Relaxed structures: Mn2Sb2O5

Hydrostatic pressure was applied to Mn2Sb2O5. The atoms and the lattice relaxed at each pressure.

Mn2Sb2O5 (P-3m1), at 1.5 GPa, spin-polarized, relaxed in rev-vdW-DF2 (VASP):
{"group": "P-3m1", "cell": {"a": 3.337, "c": 12.455}, "sites": [["Mn", "2d", "1/3", "2/3", 0.9026], ["O", "1a", 0, 0, 0], ["O", "2d", "1/3", "2/3", 0.1846], ["O", "2d", "1/3", "2/3", 0.5935], ["Sb", "2c", 0, 0, 0.324]]}

Mn2Sb2O5 (P-3m1), at 3 GPa, spin-polarized, relaxed in rev-vdW-DF2 (VASP):
{"group": "P-3m1", "cell": {"a": 3.326, "c": 12.323}, "sites": [["Mn", "2d", "1/3", "2/3", 0.9021], ["O", "1a", 0, 0, 0], ["O", "2d", "1/3", "2/3", 0.1856], ["O", "2d", "1/3", "2/3", 0.5902], ["Sb", "2c", 0, 0, 0.3262]]}

Mn2Sb2O5 (P-3m1), at 4.5 GPa, spin-polarized, relaxed in rev-vdW-DF2 (VASP):
{"group": "P-3m1", "cell": {"a": 3.316, "c": 12.213}, "sites": [["Mn", "2d", "1/3", "2/3", 0.9016], ["O", "1a", 0, 0, 0], ["O", "2d", "1/3", "2/3", 0.1864], ["O", "2d", "1/3", "2/3", 0.5876], ["Sb", "2c", 0, 0, 0.3278]]}
